Ag2CoCrO4 (C2/m)

The starting structure is that of Li2CrFeO4 (C2/m), with Fe replaced by Co, and Li replaced by Ag.

VASP relaxed the atoms and the lattice in PBE+U, with PBE PAW potentials (O, Cr_pv, Co, Ag), a 520 eV cutoff, Gaussian smearing of 0.05 eV, U = 3.7 eV on Cr d, U = 3.32 eV on Co d and 8×5×8 k-points along the computed cell's own vectors. r2SCAN was run once at that geometry, with no U, from the same starting spins. Its potential for Cr has the 3p shell in the core. The spins are collinear and spin–orbit coupling is left out, so no moment has an orbital part. An atom's moment is the part within a sphere round it, so the atoms' moments needn't add up to the cell's. In a test, such moments on V to Ni lay typically 0.2 to 0.4 μB from measured ordered moments. In a test, a search of spin orders like the one below ended with antiparallel spins for three in four known antiferromagnets, and with parallel ones for seven in eight ferromagnets.

Computing times, on virtual CPUs of a shared server
Method | k-points | Work | Runs | Total CPU time
PBE+U (VASP) | 8×5×8 | 1 cell of 16 atoms, relaxed | 13 | 31 h
r2SCAN (VASP) | 8×5×8 | 1 cell of 16 atoms, fixed geometry | 1 | 2.3 h
A total includes any relaxation, mostly from another method's geometry, and further runs for band edges, spin states, other properties or references, whose cells and meshes can differ.

A machine-learned potential finds that the relaxed structure, once disturbed, distorts and gains about 131 meV per atom or more. The atoms moved far, or the cell changed much in shape, as it relaxed. So its bonds may not be those of the starting structure. The PBE+U formation energy is against the pure elements, each relaxed by the same method but with no U on Cr or Co. It includes the fitted corrections of Wang et al. (2021) that the Materials Project uses: −0.687 eV for each O, −1.999 eV for each Cr and −1.638 eV for each Co. In a test on known compounds, such values lay typically 0.05 eV per atom from measured enthalpies, and over 0.18 in one case of ten. It doesn't show whether the crystal is stable against other compounds.

The crystal is monoclinic (C2/m). Its 16-atom cell in JSON:
{"lattice_angstrom": [[0.0, 2.9266, 0.0], [-1.1262, 0.0, 5.01], [12.5606, -1.4633, -0.9373]], "species": ["O", "O", "O", "O", "O", "O", "O", "O", "Cr", "Cr", "Co", "Co", "Ag", "Ag", "Ag", "Ag"], "fractional": [[0.083, 0.6566, 0.1661], [0.8331, 0.9054, 0.6662], [0.4177, 0.8654, 0.8354], [0.3321, 0.3838, 0.6643], [0.6679, 0.6162, 0.3357], [0.1669, 0.0946, 0.3338], [0.917, 0.3434, 0.8339], [0.5823, 0.1346, 0.1646], [0.1251, 0.3756, 0.2501], [0.8749, 0.6244, 0.7499], [0.625, 0.8756, 0.25], [0.375, 0.1244, 0.75], [0.0, 0.0, 0.0], [0.2504, 0.7527, 0.5009], [0.5, 0.5, 0.0], [0.7496, 0.2473, 0.4991]]}

Spin moments in μB, in the same order of atoms:
PBE+U: −0.03 −0.03 −0.03 −0.03 −0.03 −0.03 −0.03 −0.03 2.94 2.94 0.06 0.06 0.01 0.01 0.01 0.01
r2SCAN: −0.02 −0.02 −0.01 −0.01 −0.01 −0.02 −0.02 −0.01 2.86 2.86 0.08 0.08 0.01 0.01 0.01 0.01

Net spin moment of the 16-atom cell: PBE+U gives 6.00 μB, r2SCAN gives 6.00 μB
Formation energy: PBE+U gives −1.224 eV/atom
Volume: PBE+U gives 11.32 Å³ per atom

In PBE+U the state given has parallel spins, and a gap at the computed k-points. Its spins started with sizes of 4 μB on Cr and 0.6 μB on Co. The crystal was first relaxed from a start with parallel spins, and one other pattern of signs was then tried at that geometry. The first state is the one given. The other had antiparallel spins that cancel, and lay within 1 meV per atom of Cr of it, above or below. So small a difference leaves the true order open. The same was done from high starting moments on Co, which ended 46 meV per atom higher, with up to 3.1 μB on Co. The relaxation kept the symmetry of the atoms and their starting spins. Any distortions of under 0.02 Å were then averaged out.